Au4Cu3In (I4/mmm)

The starting structure is a calculated one from the Alexandria database (agm003551165).

The geometry is from r2SCAN (VASP, 500 eV cutoff) under symmetry constraints. Single-point runs followed with the hybrid HSE06 (VASP). Values from PBEsol (VASP) and the machine-learned potential PET-OMAD-S follow a separate relaxation.

Computing times, on virtual CPUs of a shared Intel Xeon server
Method | k-points | One run
r2SCAN (VASP) | 9×9×9 | not given
r2SCAN (GPAW) | 9×9×9 | 10 min on 8 CPUs
PBEsol (VASP) | 9×9×9 | not given
v2-sregTM (VASP) | 9×9×9 | not given
HSE06 (VASP) | 8×8×8 | not given
PET-OMAD-S | n/a | under 1 s on 1 CPU
One run is the wall time to compute the 8-atom cell from scratch, at fixed geometry with those k-points, plus any analysis of its bands, orbitals and charges, which differs between methods. HSE06 (VASP) takes its exact exchange from every second k-point along each axis.

HSE06 tends to make a metal's bands too wide and its moments too large, so a GGA is often nearer to measurement. The density of states is a broadened average over interpolated bands, and can be 20% or more from the value at the Fermi level itself. The k-mesh alone can make changes of about 3% in the density of states, so its trend here is hardly resolved.

The crystal is tetragonal (I4/mmm). Its primitive cell in POSCAR format:
Au4Cu3In
1.0
0 0 4.152
-4.152 0 0
2.076 -7.3115 2.076
Cu In Au
3 1 4
Direct
0 0 0
0.2492 0.7508 0.5017
0.7508 0.2492 0.4983
0.5 0.5 0
0.6336 0.8664 0.7328
0.3664 0.1336 0.2672
0.1336 0.3664 0.7328
0.8664 0.6336 0.2672

Method | Formation energy (eV/atom) | Volume per atom (Å³) | Bulk modulus (GPa) | Density of states at E_F (states/eV per atom)
r2SCAN | −0.083 | 15.76 | n/a | 0.33
HSE06 | n/a | n/a | n/a | 0.24
PBEsol | −0.081 | 15.38 | n/a | 0.35
PET-OMAD-S | −0.073 | 15.33 | 139 | n/a

It has no band gap in r2SCAN. It has none in HSE06 either.

At 0 K, PET-OMAD-S finds a vibration that is very soft or unstable.